Relaxed structures: MoAl5

In MoAl5, one Mo atom in 6 was replaced by Mn, Re or Pb. All runs used one cell of 36 atoms, in which the atoms and the lattice relaxed.

MoAl5 (C2/c), relaxed in r2SCAN:
{"group": "C2/c", "cell": {"a": 8.493, "b": 4.901, "c": 9.185, "beta": 107.93}, "sites": [["Al", "4e", 0, 0.4062, 0.25], ["Al", "8f", 0.081, 0.25, 0.9932], ["Al", "8f", 0.1718, 0.0785, 0.75], ["Mo", "4d", 0.25, 0.25, 0.5]]}

MoAl5 (C2/c), relaxed in PBEsol:
{"group": "C2/c", "cell": {"a": 8.509, "b": 4.91, "c": 9.167, "beta": 108.01}, "sites": [["Al", "4e", 0, 0.4045, 0.25], ["Al", "8f", 0.0808, 0.25, 0.9926], ["Al", "8f", 0.1727, 0.0775, 0.75], ["Mo", "4d", 0.25, 0.25, 0.5]]}

MoAl5 (C2/c), relaxed in HSE06:
{"group": "C2/c", "cell": {"a": 8.521, "b": 4.918, "c": 9.152, "beta": 108.06}, "sites": [["Al", "4e", 0, 0.4027, 0.25], ["Al", "8f", 0.0804, 0.25, 0.9916], ["Al", "8f", 0.1736, 0.0767, 0.75], ["Mo", "4d", 0.25, 0.25, 0.5]]}

Mn substituting for Mo in MoAl5 (C2/c), 1 in 6, spin-polarized, relaxed in r2SCAN:
{"group": "P-1", "cell": {"a": 8.464, "b": 8.466, "c": 9.197, "alpha": 98.83, "beta": 98.83, "gamma": 119.99}, "sites": [["Al", "2i", 0.0024, 0.8356, 0.5065], ["Al", "2i", 0.1339, 0.52, 0.2514], ["Al", "2i", 0.1353, 0.8632, 0.2503], ["Al", "2i", 0.1448, 0.1981, 0.2504], ["Al", "2i", 0.1647, 0.9974, 0.9935], ["Al", "2i", 0.1674, 0.6673, 0.0037], ["Al", "2i", 0.185, 0.4684, 0.7479], ["Al", "2i", 0.1966, 0.7992, 0.7486], ["Al", "2i", 0.1986, 0.1458, 0.7508], ["Al", "2i", 0.3308, 0.8308, 0.4934], ["Al", "2i", 0.3348, 0.5017, 0.5062], ["Al", "2i", 0.4688, 0.5312, 0.2497], ["Al", "2i", 0.4706, 0.1889, 0.2509], ["Al", "2i", 0.4783, 0.8639, 0.2491], ["Al", "2i", 0.4967, 0.664, 0.9925], ["Mn", "1g", 0, 0.5, 0.5], ["Mo", "1d", 0.5, 0, 0], ["Mo", "2i", 0.1676, 0.3337, 0], ["Mo", "2i", 0.3336, 0.1671, 0.5004]]}

Mn substituting for Mo in MoAl5 (C2/c), 1 in 6, spin-polarized, relaxed in PBEsol:
{"group": "P-1", "cell": {"a": 8.469, "b": 8.47, "c": 9.149, "alpha": 72.03, "beta": 81.13, "gamma": 60.01}, "sites": [["Al", "2i", 0.0511, 0.6472, 0.2505], ["Al", "2i", 0.0515, 0.302, 0.2503], ["Al", "2i", 0.064, 0.9684, 0.2509], ["Al", "2i", 0.1671, 0.8369, 0.9922], ["Al", "2i", 0.1679, 0.497, 0.008], ["Al", "2i", 0.1685, 0.3341, 0.4931], ["Al", "2i", 0.1686, 0.998, 0.5067], ["Al", "2i", 0.2706, 0.3647, 0.7503], ["Al", "2i", 0.2817, 0.6872, 0.7494], ["Al", "2i", 0.2855, 0.0322, 0.7459], ["Al", "2i", 0.3855, 0.6344, 0.2501], ["Al", "2i", 0.3864, 0.9813, 0.2533], ["Al", "2i", 0.3995, 0.296, 0.2538], ["Al", "2i", 0.4992, 0.833, 0.0043], ["Al", "2i", 0.5, 0.3289, 0.5072], ["Mn", "1f", 0.5, 0, 0.5], ["Mo", "1e", 0.5, 0.5, 0], ["Mo", "2i", 0.1659, 0.1666, 0], ["Mo", "2i", 0.1668, 0.6668, 0.4998]]}

Mn substituting for Mo in MoAl5 (C2/c), 1 in 6, spin-polarized, relaxed in HSE06:
{"group": "P-1", "cell": {"a": 8.518, "b": 8.519, "c": 9.19, "alpha": 71.97, "beta": 81.1, "gamma": 60.01}, "sites": [["Al", "2i", 0.0523, 0.799, 0.7522], ["Al", "2i", 0.0536, 0.1465, 0.7489], ["Al", "2i", 0.0655, 0.4675, 0.7516], ["Al", "2i", 0.1638, 0.338, 0.4923], ["Al", "2i", 0.1639, 0.9971, 0.5081], ["Al", "2i", 0.167, 0.836, 0.9928], ["Al", "2i", 0.1674, 0.4963, 0.0099], ["Al", "2i", 0.2708, 0.8665, 0.2512], ["Al", "2i", 0.283, 0.1839, 0.2506], ["Al", "2i", 0.2839, 0.5288, 0.2519], ["Al", "2i", 0.3839, 0.1341, 0.7501], ["Al", "2i", 0.3839, 0.4804, 0.7521], ["Al", "2i", 0.3989, 0.8007, 0.7501], ["Al", "2i", 0.4996, 0.8326, 0.0041], ["Al", "2i", 0.4998, 0.3332, 0.5082], ["Mn", "1f", 0.5, 0, 0.5], ["Mo", "1e", 0.5, 0.5, 0], ["Mo", "2i", 0.166, 0.1677, 0], ["Mo", "2i", 0.1663, 0.6664, 0.5007]]}

Re substituting for Mo in MoAl5 (C2/c), 1 in 6, relaxed in r2SCAN:
{"group": "P-1", "cell": {"a": 8.468, "b": 8.468, "c": 9.18, "alpha": 81.16, "beta": 72.12, "gamma": 60.0}, "sites": [["Al", "2i", 0.0022, 0.3331, 0.9931], ["Al", "2i", 0.1347, 0.2293, 0.2493], ["Al", "2i", 0.1351, 0.8859, 0.2504], ["Al", "2i", 0.1455, 0.5519, 0.2508], ["Al", "2i", 0.1653, 0.3327, 0.506], ["Al", "2i", 0.1695, 0.0001, 0.4936], ["Al", "2i", 0.1873, 0.7805, 0.7503], ["Al", "2i", 0.1972, 0.4489, 0.7502], ["Al", "2i", 0.1993, 0.1039, 0.749], ["Al", "2i", 0.3318, 0.9996, 0.0051], ["Al", "2i", 0.3358, 0.6666, 0.9941], ["Al", "2i", 0.469, 0.5623, 0.2507], ["Al", "2i", 0.4691, 0.2179, 0.2509], ["Al", "2i", 0.4791, 0.8864, 0.2505], ["Al", "2i", 0.4979, 0.6675, 0.5061], ["Mo", "1a", 0, 0, 0], ["Mo", "2i", 0.1667, 0.6668, 0.5], ["Mo", "2i", 0.3332, 0.3338, 0], ["Re", "1f", 0.5, 0, 0.5]]}

Re substituting for Mo in MoAl5 (C2/c), 1 in 6, relaxed in PBEsol:
{"group": "P-1", "cell": {"a": 8.483, "b": 8.483, "c": 9.164, "alpha": 81.13, "beta": 72.06, "gamma": 60.0}, "sites": [["Al", "2i", 0.0024, 0.3332, 0.9928], ["Al", "2i", 0.1342, 0.2304, 0.2494], ["Al", "2i", 0.1345, 0.8853, 0.2503], ["Al", "2i", 0.1467, 0.5513, 0.2507], ["Al", "2i", 0.165, 0.3328, 0.5065], ["Al", "2i", 0.1695, 0.0002, 0.4931], ["Al", "2i", 0.1862, 0.7812, 0.7502], ["Al", "2i", 0.1979, 0.4492, 0.7501], ["Al", "2i", 0.1997, 0.1029, 0.7492], ["Al", "2i", 0.3316, 0.9997, 0.0055], ["Al", "2i", 0.3359, 0.6666, 0.9936], ["Al", "2i", 0.4685, 0.5635, 0.2507], ["Al", "2i", 0.4685, 0.2175, 0.2508], ["Al", "2i", 0.4802, 0.8858, 0.2504], ["Al", "2i", 0.4977, 0.6673, 0.5066], ["Mo", "1a", 0, 0, 0], ["Mo", "2i", 0.1667, 0.6668, 0.4999], ["Mo", "2i", 0.3332, 0.3338, 0], ["Re", "1f", 0.5, 0, 0.5]]}

Re substituting for Mo in MoAl5 (C2/c), 1 in 6, relaxed in HSE06:
{"group": "P-1", "cell": {"a": 8.495, "b": 8.496, "c": 9.148, "alpha": 81.11, "beta": 72.01, "gamma": 60.0}, "sites": [["Al", "2i", 0.0026, 0.3333, 0.9917], ["Al", "2i", 0.1338, 0.8848, 0.2504], ["Al", "2i", 0.1338, 0.2313, 0.2493], ["Al", "2i", 0.1478, 0.5506, 0.251], ["Al", "2i", 0.1647, 0.3328, 0.5073], ["Al", "2i", 0.1699, 0.0002, 0.4921], ["Al", "2i", 0.1852, 0.7819, 0.75], ["Al", "2i", 0.1985, 0.4497, 0.7499], ["Al", "2i", 0.2005, 0.1018, 0.7492], ["Al", "2i", 0.3314, 0.9996, 0.006], ["Al", "2i", 0.3363, 0.6664, 0.9926], ["Al", "2i", 0.468, 0.5647, 0.2509], ["Al", "2i", 0.4681, 0.2168, 0.2508], ["Al", "2i", 0.4813, 0.8855, 0.2502], ["Al", "2i", 0.4974, 0.6674, 0.5075], ["Mo", "1a", 0, 0, 0], ["Mo", "2i", 0.1666, 0.6669, 0.4999], ["Mo", "2i", 0.333, 0.3342, 0], ["Re", "1f", 0.5, 0, 0.5]]}

Pb substituting for Mo in MoAl5 (C2/c), 1 in 6, relaxed in r2SCAN:
{"group": "P-1", "cell": {"a": 8.55, "b": 8.56, "c": 9.377, "alpha": 72.2, "beta": 81.28, "gamma": 60.06}, "sites": [["Al", "2i", 0.0536, 0.6478, 0.2444], ["Al", "2i", 0.0597, 0.2972, 0.2521], ["Al", "2i", 0.0639, 0.9676, 0.2447], ["Al", "2i", 0.1525, 0.9982, 0.5064], ["Al", "2i", 0.1526, 0.3501, 0.4936], ["Al", "2i", 0.1637, 0.5006, 0.9993], ["Al", "2i", 0.1661, 0.8322, 0.9944], ["Al", "2i", 0.2731, 0.0306, 0.761], ["Al", "2i", 0.2738, 0.3588, 0.7473], ["Al", "2i", 0.2855, 0.6908, 0.7473], ["Al", "2i", 0.3831, 0.9763, 0.2386], ["Al", "2i", 0.3836, 0.6385, 0.2447], ["Al", "2i", 0.3889, 0.3148, 0.2385], ["Al", "2i", 0.497, 0.1704, 0.9993], ["Al", "2i", 0.4993, 0.3455, 0.5063], ["Mo", "1e", 0.5, 0.5, 0], ["Mo", "2i", 0.1648, 0.1685, 0.9997], ["Mo", "2i", 0.166, 0.6688, 0.4969], ["Pb", "1f", 0.5, 0, 0.5]]}

Pb substituting for Mo in MoAl5 (C2/c), 1 in 6, relaxed in PBEsol:
{"group": "P-1", "cell": {"a": 8.571, "b": 8.583, "c": 9.357, "alpha": 72.13, "beta": 81.25, "gamma": 60.08}, "sites": [["Al", "2i", 0.0533, 0.6491, 0.2441], ["Al", "2i", 0.0595, 0.2961, 0.2524], ["Al", "2i", 0.0653, 0.9669, 0.2444], ["Al", "2i", 0.1522, 0.3504, 0.4932], ["Al", "2i", 0.1523, 0.9978, 0.5071], ["Al", "2i", 0.1633, 0.5006, 0.9996], ["Al", "2i", 0.1661, 0.8321, 0.9936], ["Al", "2i", 0.2724, 0.3593, 0.7471], ["Al", "2i", 0.273, 0.0313, 0.7609], ["Al", "2i", 0.2866, 0.6894, 0.7471], ["Al", "2i", 0.3829, 0.6385, 0.2442], ["Al", "2i", 0.3829, 0.9764, 0.2385], ["Al", "2i", 0.3889, 0.3155, 0.2388], ["Al", "2i", 0.4965, 0.1709, 0.9994], ["Al", "2i", 0.4989, 0.3458, 0.5068], ["Mo", "1e", 0.5, 0.5, 0], ["Mo", "2i", 0.1648, 0.1687, 0.9997], ["Mo", "2i", 0.1659, 0.669, 0.4971], ["Pb", "1f", 0.5, 0, 0.5]]}

Pb substituting for Mo in MoAl5 (C2/c), 1 in 6, relaxed in HSE06:
{"group": "P-1", "cell": {"a": 8.586, "b": 8.601, "c": 9.347, "alpha": 72.06, "beta": 81.29, "gamma": 60.12}, "sites": [["Al", "2i", 0.0534, 0.6508, 0.2435], ["Al", "2i", 0.0606, 0.2946, 0.2531], ["Al", "2i", 0.0669, 0.9658, 0.2439], ["Al", "2i", 0.1514, 0.3516, 0.4923], ["Al", "2i", 0.1516, 0.9976, 0.5082], ["Al", "2i", 0.1631, 0.5003, 0.0002], ["Al", "2i", 0.1662, 0.8321, 0.9926], ["Al", "2i", 0.272, 0.3587, 0.7463], ["Al", "2i", 0.2735, 0.032, 0.761], ["Al", "2i", 0.2879, 0.6891, 0.7464], ["Al", "2i", 0.3818, 0.6388, 0.2437], ["Al", "2i", 0.3825, 0.9775, 0.2382], ["Al", "2i", 0.3899, 0.3153, 0.2389], ["Al", "2i", 0.4959, 0.1714, 0.9994], ["Al", "2i", 0.4985, 0.3463, 0.5078], ["Mo", "1e", 0.5, 0.5, 0], ["Mo", "2i", 0.1646, 0.1694, 0.9997], ["Mo", "2i", 0.1658, 0.6693, 0.4973], ["Pb", "1f", 0.5, 0, 0.5]]}
